Relaxed structures: Rb2InBiI6

Biaxial strain was applied to Rb2InBiI6 in the (11-20) plane. Positive strain is tensile. Indices refer to the conventional cell of the ordered crystal (R-3). The atoms and the rest of the lattice relaxed, so that the only stress is the imposed one.

Rb2InBiI6 (R-3), relaxed in PBEsol:
{"group": "R-3", "cell": {"a": 8.765, "c": 20.914}, "sites": [["Bi", "3a", 0, 0, 0], ["I", "18f", 0.0178, 0.4261, 0.7518], ["In", "3b", 0, 0, 0.5], ["Rb", "6c", 0, 0, 0.2241]]}

Rb2InBiI6 (R-3), -1.2% biaxial strain in the (11-20) plane, relaxed in PBEsol:
{"group": "P-1", "cell": {"a": 8.511, "b": 8.565, "c": 8.57, "alpha": 62.42, "beta": 61.35, "gamma": 61.38}, "sites": [["Bi", "1a", 0, 0, 0], ["I", "2i", 0.1613, 0.3234, 0.7763], ["I", "2i", 0.2336, 0.844, 0.6685], ["I", "2i", 0.3266, 0.7669, 0.1608], ["In", "1h", 0.5, 0.5, 0.5], ["Rb", "2i", 0.2259, 0.2249, 0.2291]]}

Rb2InBiI6 (R-3), -1.2% biaxial strain in the (11-20) plane, relaxed in r2SCAN:
{"group": "P-1", "cell": {"a": 8.624, "b": 8.664, "c": 8.697, "alpha": 62.76, "beta": 61.71, "gamma": 61.74}, "sites": [["Bi", "1a", 0, 0, 0], ["I", "2i", 0.1564, 0.324, 0.781], ["I", "2i", 0.2321, 0.8485, 0.669], ["I", "2i", 0.3259, 0.7687, 0.1568], ["In", "1h", 0.5, 0.5, 0.5], ["Rb", "2i", 0.2293, 0.2267, 0.2307]]}

Rb2InBiI6 (R-3), -2.4% biaxial strain in the (11-20) plane, relaxed in PBEsol:
{"group": "P-1", "cell": {"a": 8.408, "b": 8.5, "c": 8.539, "alpha": 63.66, "beta": 61.51, "gamma": 61.63}, "sites": [["Bi", "1a", 0, 0, 0], ["I", "2i", 0.1622, 0.3222, 0.7848], ["I", "2i", 0.238, 0.8494, 0.6624], ["I", "2i", 0.3264, 0.7628, 0.1624], ["In", "1h", 0.5, 0.5, 0.5], ["Rb", "2i", 0.2291, 0.2264, 0.2327]]}

Rb2InBiI6 (R-3), -2.4% biaxial strain in the (11-20) plane, relaxed in r2SCAN:
{"group": "P-1", "cell": {"a": 8.519, "b": 8.591, "c": 8.671, "alpha": 63.96, "beta": 61.85, "gamma": 61.99}, "sites": [["Bi", "1a", 0, 0, 0], ["I", "2i", 0.1575, 0.323, 0.7901], ["I", "2i", 0.2377, 0.8528, 0.6637], ["I", "2i", 0.3251, 0.7646, 0.1591], ["In", "1h", 0.5, 0.5, 0.5], ["Rb", "2i", 0.2333, 0.2285, 0.2347]]}

Rb2InBiI6 (R-3), -3.6% biaxial strain in the (11-20) plane, relaxed in PBEsol:
{"group": "P-1", "cell": {"a": 8.304, "b": 8.446, "c": 8.495, "alpha": 64.88, "beta": 61.47, "gamma": 62.07}, "sites": [["Bi", "1a", 0, 0, 0], ["I", "2i", 0.1597, 0.3239, 0.7938], ["I", "2i", 0.2509, 0.8539, 0.6569], ["I", "2i", 0.3227, 0.7641, 0.1673], ["In", "1h", 0.5, 0.5, 0.5], ["Rb", "2i", 0.2335, 0.2282, 0.2371]]}

Rb2InBiI6 (R-3), -3.6% biaxial strain in the (11-20) plane, relaxed in r2SCAN:
{"group": "P-1", "cell": {"a": 8.415, "b": 8.533, "c": 8.627, "alpha": 65.15, "beta": 61.88, "gamma": 62.35}, "sites": [["Bi", "1a", 0, 0, 0], ["I", "2i", 0.1561, 0.324, 0.7978], ["I", "2i", 0.2482, 0.8559, 0.6593], ["I", "2i", 0.3229, 0.7654, 0.1626], ["In", "1h", 0.5, 0.5, 0.5], ["Rb", "2i", 0.2377, 0.2304, 0.2396]]}

Rb2InBiI6 (R-3), -3.6% biaxial strain in the (11-20) plane, other dimensions held, relaxed in PBEsol:
{"group": "P-1", "cell": {"a": 8.304, "b": 8.386, "c": 8.386, "alpha": 63.01, "beta": 61.46, "gamma": 61.46}, "sites": [["Bi", "1a", 0, 0, 0], ["I", "2i", 0.1814, 0.8161, 0.3102], ["I", "2i", 0.2559, 0.6487, 0.8627], ["I", "2i", 0.3082, 0.1843, 0.7177], ["In", "1h", 0.5, 0.5, 0.5], ["Rb", "2i", 0.2571, 0.2396, 0.2732]]}

Rb2InBiI6 (R-3), -3.6% biaxial strain in the (11-20) plane, other dimensions held, relaxed in r2SCAN:
{"group": "P-1", "cell": {"a": 8.415, "b": 8.498, "c": 8.498, "alpha": 63.38, "beta": 61.82, "gamma": 61.82}, "sites": [["Bi", "1a", 0, 0, 0], ["I", "2i", 0.1824, 0.813, 0.3065], ["I", "2i", 0.241, 0.6505, 0.8645], ["I", "2i", 0.3114, 0.1758, 0.7176], ["In", "1h", 0.5, 0.5, 0.5], ["Rb", "2i", 0.2495, 0.2408, 0.2709]]}
